Relaxed structures: AgInSe2

Films of AgInSe2 with (110) faces were cut to different thicknesses. Each has the bulk's composition, and bare surfaces. The in-plane lattice was held at the bulk's, and all atoms relaxed.

AgInSe2 (I-42d), relaxed in PBEsol+D3(BJ)-ATM (our DFT code):
{"group": "I-42d", "cell": {"a": 6.007, "c": 11.758}, "sites": [["Ag", "4a", 0, 0, 0], ["In", "4b", 0, 0, 0.5], ["Se", "8d", 0.2488, 0.75, 0.125]]}

AgInSe2 (I-42d), relaxed in r2SCAN+D3(BJ)-ATM (our DFT code):
{"group": "I-42d", "cell": {"a": 6.126, "c": 11.819}, "sites": [["Ag", "4a", 0, 0, 0], ["In", "4b", 0, 0, 0.5], ["Se", "8d", 0.2439, 0.75, 0.625]]}

The (110) surface of AgInSe2 (I-42d), 6.4 Å film, relaxed in r2SCAN (our DFT code):
12
Lattice="7.3597 0.0532 0 -2.2698 7.0012 0 0 0 17.2888" pbc="T T F"
Se 1.369 4.45 6.124
Se 6.16 0.903 6.482
In 1.649 6.766 7.039
Ag -0.78 3.43 7.11
In 7.358 0.054 8.644
Se 2.352 1.144 8.551
Ag 1.842 4.035 8.644
Se 4.746 4.462 8.738
In -0.812 3.356 10.25
Ag 1.589 6.713 10.179
Se 6.175 0.924 10.807
Se 1.298 4.352 11.165

The (110) surface of AgInSe2 (I-42d), 6.4 Å film, relaxed in PBEsol (VASP):
12
Lattice="7.3284 -0.0005 0 -2.3108 6.9545 0 0 0 17.2888" pbc="T T F"
Se 1.323 4.387 6.162
Se 6.141 0.878 6.487
In 1.599 6.699 7.111
Ag -0.798 3.394 7.152
In 7.324 0.003 8.644
Se 2.345 1.155 8.605
Ag 1.821 3.973 8.644
Se 4.66 4.365 8.684
Ag 1.545 6.641 10.137
In -0.836 3.325 10.178
Se 6.12 0.85 10.802
Se 1.271 4.316 11.126

The (110) surface of AgInSe2 (I-42d), 6.4 Å film, relaxed in PBEsol+D3(BJ)-ATM (our DFT code):
12
Lattice="7.2527 0.0047 0 -2.2821 6.8843 0 0 0 17.2888" pbc="T T F"
Se 1.312 4.326 6.158
Se 6.095 0.865 6.476
In 1.586 6.634 7.1
Ag -0.803 3.363 7.171
In 7.248 0.008 8.644
Se 2.325 1.169 8.591
Ag 1.798 3.94 8.644
Se 4.594 4.314 8.698
Ag 1.526 6.591 10.118
In -0.825 3.292 10.189
Se 6.071 0.832 10.813
Se 1.279 4.28 11.131

The (110) surface of AgInSe2 (I-42d), 6.4 Å film, relaxed in r2SCAN+D3(BJ)-ATM (our DFT code):
12
Lattice="7.3263 0.055 0 -2.2575 6.9701 0 0 0 17.2888" pbc="T T F"
Se 1.366 4.423 6.122
Se 6.14 0.901 6.478
In 1.644 6.738 7.034
Ag -0.781 3.42 7.12
Se 2.343 1.151 8.545
In 7.325 0.056 8.644
Ag 1.836 4.017 8.644
Se 4.716 4.438 8.744
Ag 1.577 6.689 10.169
In -0.807 3.341 10.255
Se 6.15 0.914 10.811
Se 1.302 4.335 11.166

The (110) surface of AgInSe2 (I-42d), 8.6 Å film, relaxed in r2SCAN (our DFT code):
16
Lattice="7.3597 0.0532 0 -2.2698 7.0012 0 0 0 19.432" pbc="T T F"
Se 1.315 4.481 5.963
Se 6.13 0.88 6.479
Ag -0.716 3.387 7.068
In 1.651 6.685 7.081
Ag 2.193 3.771 8.306
In 7.326 0.066 8.628
Se 2.394 1.015 8.694
Se 4.881 4.458 8.703
Se 6.016 0.958 10.729
Se 1.259 4.516 10.738
In 6.191 3.567 10.804
Ag 3.328 0.27 11.126
In 2.786 3.185 12.35
Ag -1.851 6.887 12.364
Se 4.995 4.381 12.953
Se 2.45 0.98 13.469

The (110) surface of AgInSe2 (I-42d), 8.6 Å film, relaxed in PBEsol (VASP):
16
Lattice="7.3284 -0.0005 0 -2.3108 6.9545 0 0 0 19.432" pbc="T T F"
Se 1.267 4.402 6.025
Se 6.11 0.842 6.514
Ag -0.735 3.334 7.126
In 1.597 6.604 7.163
Ag 2.163 3.748 8.344
In 7.294 0.012 8.661
Se 2.383 1.042 8.73
Se 4.812 4.356 8.672
Se 1.227 4.519 10.702
Se 5.967 0.878 10.76
In 6.139 3.489 10.771
Ag 3.318 0.27 11.088
In 2.752 3.127 12.269
Ag -1.89 6.812 12.306
Se 4.954 4.319 12.918
Se 2.422 0.924 13.407

The (110) surface of AgInSe2 (I-42d), 8.6 Å film, relaxed in PBEsol+D3(BJ)-ATM (our DFT code):
16
Lattice="7.2527 0.0047 0 -2.2821 6.8843 0 0 0 19.432" pbc="T T F"
Se 1.253 4.345 6.019
Se 6.064 0.833 6.506
Ag -0.728 3.303 7.173
In 1.598 6.528 7.177
Ag 2.118 3.721 8.349
In 7.226 0.023 8.659
Se 2.372 1.048 8.735
Se 4.746 4.315 8.695
Se 5.887 0.873 10.737
Se 1.231 4.49 10.697
In 6.085 3.465 10.773
Ag 3.259 0.279 11.083
In 2.739 3.086 12.255
Ag -1.869 6.745 12.259
Se 4.923 4.275 12.926
Se 2.394 0.902 13.413

The (110) surface of AgInSe2 (I-42d), 8.6 Å film, relaxed in r2SCAN+D3(BJ)-ATM (our DFT code):
16
Lattice="7.3263 0.055 0 -2.2575 6.9701 0 0 0 19.432" pbc="T T F"
Se 1.308 4.454 5.962
Se 6.109 0.878 6.475
Ag -0.714 3.375 7.089
In 1.65 6.652 7.086
Ag 2.178 3.756 8.308
In 7.296 0.071 8.625
Se 2.39 1.017 8.698
Se 4.851 4.44 8.713
Se 5.98 0.955 10.719
Se 1.261 4.502 10.734
In 6.167 3.556 10.807
Ag 3.307 0.271 11.124
In 2.779 3.167 12.346
Ag -1.843 6.86 12.343
Se 4.98 4.363 12.957
Se 2.437 0.969 13.47

The (110) surface of AgInSe2 (I-42d), 10.7 Å film, relaxed in r2SCAN (our DFT code):
20
Lattice="7.3597 0.0532 0 -2.2698 7.0012 0 0 0 21.5751" pbc="T T F"
Se 1.357 4.49 5.917
Se 6.17 0.925 6.558
In 1.69 6.69 7.045
Ag -0.669 3.461 7.084
Ag 2.198 3.776 8.269
Se 2.44 1.04 8.625
In 0.024 0.039 8.688
Se 4.877 4.49 8.683
Se 1.278 4.364 10.721
Ag 3.667 0.036 10.788
In 6.143 3.613 10.788
Se 6.166 0.992 10.854
In 2.515 3.492 12.887
Se 4.912 4.538 12.892
Se 2.328 0.884 12.95
Ag 7.014 0.304 13.306
Ag -0.95 3.071 14.492
In 1.818 6.869 14.53
Se 1.342 4.381 15.017
Se 6.071 0.876 15.658

The (110) surface of AgInSe2 (I-42d), 10.7 Å film, relaxed in PBEsol (VASP):
20
Lattice="7.3284 -0.0005 0 -2.3108 6.9545 0 0 0 21.5751" pbc="T T F"
Se 1.293 4.416 5.994
Se 6.15 0.885 6.604
In 1.634 6.608 7.149
Ag -0.695 3.402 7.168
Ag 2.183 3.736 8.299
In 0.027 0.039 8.73
Se 2.434 1.059 8.689
Se 4.807 4.39 8.681
Se 1.254 4.346 10.688
Ag 3.641 0.016 10.788
In 6.09 3.537 10.788
Se 6.109 0.916 10.887
In 2.48 3.439 12.845
Se 2.271 0.834 12.886
Se 4.876 4.485 12.894
Ag 6.98 0.227 13.276
Ag -0.939 3.064 14.407
In 1.771 6.797 14.426
Se 1.296 4.316 14.971
Se 6.054 0.857 15.581

The (110) surface of AgInSe2 (I-42d), 10.7 Å film, relaxed in PBEsol+D3(BJ)-ATM (our DFT code):
20
Lattice="7.2527 0.0047 0 -2.2821 6.8843 0 0 0 21.5751" pbc="T T F"
Se 1.282 4.379 5.994
Se 6.114 0.886 6.616
Ag -0.681 3.383 7.216
In 1.639 6.547 7.177
Ag 2.151 3.719 8.305
In 0.047 0.057 8.747
Se 2.434 1.076 8.715
Se 4.744 4.362 8.7
Se 1.245 4.296 10.685
Ag 3.616 0.01 10.788
In 6.02 3.513 10.788
Se 6.054 0.913 10.89
In 2.446 3.382 12.828
Se 2.231 0.795 12.86
Se 4.812 4.456 12.875
Ag 6.887 0.235 13.27
Ag -0.939 3.024 14.359
In 1.76 6.714 14.398
Se 1.29 4.247 14.96
Se 5.987 0.852 15.581

The (110) surface of AgInSe2 (I-42d), 10.7 Å film, relaxed in r2SCAN+D3(BJ)-ATM (our DFT code):
20
Lattice="7.3263 0.055 0 -2.2575 6.9701 0 0 0 21.5751" pbc="T T F"
Se 1.352 4.469 5.917
Se 6.154 0.927 6.562
Ag -0.666 3.453 7.104
In 1.69 6.662 7.053
Ag 2.185 3.765 8.271
Se 2.439 1.044 8.635
In 0.03 0.044 8.695
Se 4.846 4.474 8.691
Se 1.275 4.344 10.718
Ag 3.655 0.033 10.788
In 6.114 3.601 10.788
Se 6.14 0.988 10.857
Se 2.312 0.869 12.94
In 2.502 3.47 12.88
Se 4.885 4.529 12.884
Ag 6.976 0.307 13.304
Ag -0.952 3.056 14.471
In 1.814 6.834 14.522
Se 1.338 4.351 15.013
Se 6.046 0.875 15.658

The (110) surface of AgInSe2 (I-42d), 12.9 Å film, relaxed in r2SCAN (our DFT code):
24
Lattice="7.3597 0.0532 0 -2.2698 7.0012 0 0 0 23.7182" pbc="T T F"
Se 1.307 4.457 5.926
Se 6.167 0.888 6.499
In 1.687 6.668 7.017
Ag -0.712 3.416 7.11
Ag 2.217 3.759 8.253
In 0.026 0.02 8.633
Se 2.435 1.027 8.584
Se 4.867 4.468 8.741
Se 1.254 4.358 10.707
Ag 1.398 7.021 10.731
Se 6.162 0.948 10.784
In 6.139 3.558 10.84
Se 2.482 0.921 12.934
In 2.459 3.532 12.878
Se 4.934 4.385 13.011
Ag 5.078 7.048 12.987
Se 1.187 4.441 14.978
In 3.706 0.047 15.085
Se 6.115 1.054 15.134
Ag 5.896 3.786 15.466
Ag 2.968 3.442 16.608
In -1.993 6.641 16.701
Se 2.487 0.862 17.219
Se 4.987 4.484 17.792

The (110) surface of AgInSe2 (I-42d), 12.9 Å film, relaxed in PBEsol (VASP):
24
Lattice="7.3284 -0.0005 0 -2.3108 6.9545 0 0 0 23.7182" pbc="T T F"
Se 1.248 4.389 6.024
Se 6.145 0.853 6.568
In 1.631 6.591 7.145
Ag -0.734 3.359 7.204
Ag 2.195 3.735 8.311
In 0.026 0.02 8.697
Se 2.42 1.058 8.655
Se 4.801 4.366 8.75
Se 1.226 4.334 10.7
Ag 1.353 6.95 10.697
Se 6.122 0.86 10.853
In 6.083 3.471 10.85
Se 2.458 0.86 12.865
In 2.419 3.472 12.868
Se 4.89 4.334 13.019
Ag 5.017 6.95 13.021
In 3.69 0.02 15.021
Se 1.136 4.366 14.968
Se 6.085 1.058 15.063
Ag 5.859 3.734 15.407
Ag 2.931 3.359 16.514
In -2.033 6.591 16.573
Se 2.48 0.853 17.15
Se 4.912 4.388 17.694

The (110) surface of AgInSe2 (I-42d), 12.9 Å film, relaxed in PBEsol+D3(BJ)-ATM (our DFT code):
24
Lattice="7.2527 0.0047 0 -2.2821 6.8843 0 0 0 23.7182" pbc="T T F"
Se 1.218 4.346 6.031
Se 6.105 0.845 6.595
In 1.632 6.522 7.181
Ag -0.731 3.333 7.273
Ag 2.156 3.711 8.317
In 0.043 0.029 8.728
Se 2.415 1.069 8.684
Se 4.73 4.329 8.796
Se 1.208 4.283 10.693
Ag 1.354 6.869 10.699
Se 6.068 0.845 10.874
In 6.011 3.433 10.873
Se 2.441 0.843 12.844
In 2.385 3.431 12.846
Se 4.834 4.285 13.025
Ag -2.272 6.867 13.019
Se 1.104 4.327 14.923
In 3.669 0.031 14.99
Se 6.041 1.072 15.034
Ag 5.782 3.713 15.402
Ag 2.896 3.335 16.445
In -1.995 6.519 16.537
Se 2.479 0.842 17.124
Se 4.844 4.349 17.687

The (110) surface of AgInSe2 (I-42d), 12.9 Å film, relaxed in r2SCAN+D3(BJ)-ATM (our DFT code):
24
Lattice="7.3263 0.055 0 -2.2575 6.9701 0 0 0 23.7182" pbc="T T F"
Se 1.295 4.434 5.929
Se 6.148 0.887 6.507
In 1.685 6.636 7.028
Ag -0.713 3.405 7.139
Ag 2.202 3.746 8.255
In 0.031 0.023 8.644
Se 2.432 1.03 8.597
Se 4.834 4.449 8.759
Se 1.249 4.339 10.703
Ag 1.398 6.988 10.733
Se 6.137 0.942 10.792
In 6.11 3.544 10.849
Se 2.474 0.915 12.927
In 2.446 3.516 12.869
Se 4.912 4.367 13.015
Ag 5.062 7.016 12.985
Se 1.171 4.422 14.96
In 3.694 0.051 15.074
Se 6.096 1.058 15.121
Ag 5.865 3.773 15.463
Ag 2.951 3.433 16.58
In -1.978 6.608 16.69
Se 2.485 0.859 17.211
Se 4.958 4.461 17.789
